Relaxed structures: InGaAl2N4

Biaxial strain was applied to InGaAl2N4 in the (001) plane. Positive strain is tensile. The atoms and the rest of the lattice relaxed, so that the only stress is the imposed one.

InGaAl2N4 (I-42m), relaxed in mBEEF (VASP):
{"group": "I-42m", "cell": {"a": 4.562, "c": 9.033}, "sites": [["Al", "4d", 0, 0.5, 0.25], ["Ga", "2a", 0, 0, 0], ["In", "2b", 0, 0, 0.5], ["N", "8i", 0.2319, 0.2319, 0.8619]]}

InGaAl2N4 (I-42m), -2.4% biaxial strain in the (001) plane, relaxed in r2SCAN (VASP):
{"group": "I-42m", "cell": {"a": 4.456, "c": 9.309}, "sites": [["Al", "4d", 0, 0.5, 0.25], ["Ga", "2a", 0, 0, 0], ["In", "2b", 0, 0, 0.5], ["N", "8i", 0.2323, 0.2323, 0.8623]]}

InGaAl2N4 (I-42m), -2.4% biaxial strain in the (001) plane, relaxed in PBEsol (Quantum ESPRESSO):
{"group": "I-42m", "cell": {"a": 4.457, "c": 9.301}, "sites": [["Al", "4d", 0, 0.5, 0.25], ["Ga", "2a", 0, 0, 0], ["In", "2b", 0, 0, 0.5], ["N", "8i", 0.2326, 0.2326, 0.8631]]}

InGaAl2N4 (I-42m), -2.4% biaxial strain in the (001) plane, relaxed in mBEEF (VASP):
{"group": "I-42m", "cell": {"a": 4.452, "c": 9.279}, "sites": [["Al", "4d", 0, 0.5, 0.25], ["Ga", "2a", 0, 0, 0], ["In", "2b", 0, 0, 0.5], ["N", "8i", 0.2319, 0.2319, 0.8624]]}

InGaAl2N4 (I-42m), -1.2% biaxial strain in the (001) plane, relaxed in r2SCAN (VASP):
{"group": "I-42m", "cell": {"a": 4.51, "c": 9.19}, "sites": [["Al", "4d", 0, 0.5, 0.25], ["Ga", "2a", 0, 0, 0], ["In", "2b", 0, 0, 0.5], ["N", "8i", 0.2323, 0.2323, 0.862]]}

InGaAl2N4 (I-42m), -1.2% biaxial strain in the (001) plane, relaxed in PBEsol (Quantum ESPRESSO):
{"group": "I-42m", "cell": {"a": 4.511, "c": 9.177}, "sites": [["Al", "4d", 0, 0.5, 0.25], ["Ga", "2a", 0, 0, 0], ["In", "2b", 0, 0, 0.5], ["N", "8i", 0.2327, 0.2327, 0.8628]]}

InGaAl2N4 (I-42m), -1.2% biaxial strain in the (001) plane, relaxed in mBEEF (VASP):
{"group": "I-42m", "cell": {"a": 4.507, "c": 9.148}, "sites": [["Al", "4d", 0, 0.5, 0.25], ["Ga", "2a", 0, 0, 0], ["In", "2b", 0, 0, 0.5], ["N", "8i", 0.2319, 0.2319, 0.8622]]}

InGaAl2N4 (I-42m), +1.2% biaxial strain in the (001) plane, relaxed in r2SCAN (VASP):
{"group": "I-42m", "cell": {"a": 4.62, "c": 8.935}, "sites": [["Al", "4d", 0, 0.5, 0.25], ["Ga", "2a", 0, 0, 0], ["In", "2b", 0, 0, 0.5], ["N", "8i", 0.2324, 0.2324, 0.8615]]}

InGaAl2N4 (I-42m), +1.2% biaxial strain in the (001) plane, relaxed in PBEsol (Quantum ESPRESSO):
{"group": "I-42m", "cell": {"a": 4.621, "c": 8.914}, "sites": [["Al", "4d", 0, 0.5, 0.25], ["Ga", "2a", 0, 0, 0], ["In", "2b", 0, 0, 0.5], ["N", "8i", 0.2329, 0.2329, 0.8622]]}

InGaAl2N4 (I-42m), +1.2% biaxial strain in the (001) plane, relaxed in mBEEF (VASP):
{"group": "I-42m", "cell": {"a": 4.616, "c": 8.928}, "sites": [["Al", "4d", 0, 0.5, 0.25], ["Ga", "2a", 0, 0, 0], ["In", "2b", 0, 0, 0.5], ["N", "8i", 0.2319, 0.2319, 0.8616]]}

InGaAl2N4 (I-42m), +2.4% biaxial strain in the (001) plane, relaxed in r2SCAN (VASP):
{"group": "I-42m", "cell": {"a": 4.675, "c": 8.798}, "sites": [["Al", "4d", 0, 0.5, 0.25], ["Ga", "2a", 0, 0, 0], ["In", "2b", 0, 0, 0.5], ["N", "8i", 0.2325, 0.2325, 0.8611]]}

InGaAl2N4 (I-42m), +2.4% biaxial strain in the (001) plane, relaxed in PBEsol (Quantum ESPRESSO):
{"group": "I-42m", "cell": {"a": 4.676, "c": 8.773}, "sites": [["Al", "4d", 0, 0.5, 0.25], ["Ga", "2a", 0, 0, 0], ["In", "2b", 0, 0, 0.5], ["N", "8i", 0.2329, 0.2329, 0.8619]]}

InGaAl2N4 (I-42m), +2.4% biaxial strain in the (001) plane, relaxed in mBEEF (VASP):
{"group": "I-42m", "cell": {"a": 4.671, "c": 8.774}, "sites": [["Al", "4d", 0, 0.5, 0.25], ["Ga", "2a", 0, 0, 0], ["In", "2b", 0, 0, 0.5], ["N", "8i", 0.2321, 0.2321, 0.8612]]}

InGaAl2N4 (I-42m), +2.4% biaxial strain in the (001) plane, other dimensions held, relaxed in r2SCAN (VASP):
{"group": "I-42m", "cell": {"a": 4.675, "c": 9.066}, "sites": [["Al", "4d", 0, 0.5, 0.25], ["Ga", "2a", 0, 0, 0], ["In", "2b", 0, 0, 0.5], ["N", "8i", 0.2327, 0.2327, 0.8617]]}

InGaAl2N4 (I-42m), +2.4% biaxial strain in the (001) plane, other dimensions held, relaxed in PBEsol (Quantum ESPRESSO):
{"group": "I-42m", "cell": {"a": 4.676, "c": 9.049}, "sites": [["Al", "4d", 0, 0.5, 0.25], ["Ga", "2a", 0, 0, 0], ["In", "2b", 0, 0, 0.5], ["N", "8i", 0.2331, 0.2331, 0.8625]]}

InGaAl2N4 (I-42m), +2.4% biaxial strain in the (001) plane, other dimensions held, relaxed in mBEEF (VASP):
{"group": "I-42m", "cell": {"a": 4.671, "c": 9.035}, "sites": [["Al", "4d", 0, 0.5, 0.25], ["Ga", "2a", 0, 0, 0], ["In", "2b", 0, 0, 0.5], ["N", "8i", 0.2323, 0.2323, 0.8617]]}
